Relaxed structures: LiYNCl

Films of LiYNCl with (11-20) faces were cut to different thicknesses. Each has the bulk's composition, and bare surfaces. The in-plane lattice was held at the bulk's, and all atoms relaxed.

LiYNCl (R3m), relaxed in PBE (VASP):
{"group": "R3m", "cell": {"a": 3.555, "c": 18.303}, "sites": [["Cl", "3a", 0, 0, 0.7483], ["Li", "3a", 0, 0, 0.9807], ["N", "3a", 0, 0, 0.2443], ["Y", "3a", 0, 0, 0.5268]]}

The (11-20) surface of LiYNCl (R3m), 3.5 Å film, relaxed in PBE (VASP):
8
Lattice="6.4348 0.0358 0 -1.9966 5.825 0 0 0 14.7591" pbc="T T F"
Cl 1.199 1.353 6.222
Y 1.618 5.635 6.653
Li 4.978 3.259 7.019
N 3.301 4.404 7.125
N 4.299 1.492 7.634
Li 5.976 0.346 7.741
Y 2.616 2.723 8.106
Cl 0.2 4.266 8.537

The (11-20) surface of LiYNCl (R3m), 7.0 Å film, relaxed in PBE (VASP):
16
Lattice="6.4348 0.0358 0 -1.9966 5.825 0 0 0 18.2774" pbc="T T F"
Cl 1.191 1.375 6.242
Y 1.749 5.818 6.469
Li 4.911 3.176 6.838
N 3.284 4.418 6.841
Li 6.084 0.058 7.972
N 4.21 1.351 8.046
Cl 0.113 4.302 8.102
Y 2.645 2.981 8.268
Y 3.643 0.069 10.009
Cl 1.112 1.39 10.175
N 3.212 4.264 10.231
Li 5.085 2.971 10.305
Li 5.909 0.263 11.44
N 4.283 1.506 11.437
Y 2.748 2.905 11.809
Cl 0.192 4.287 12.036
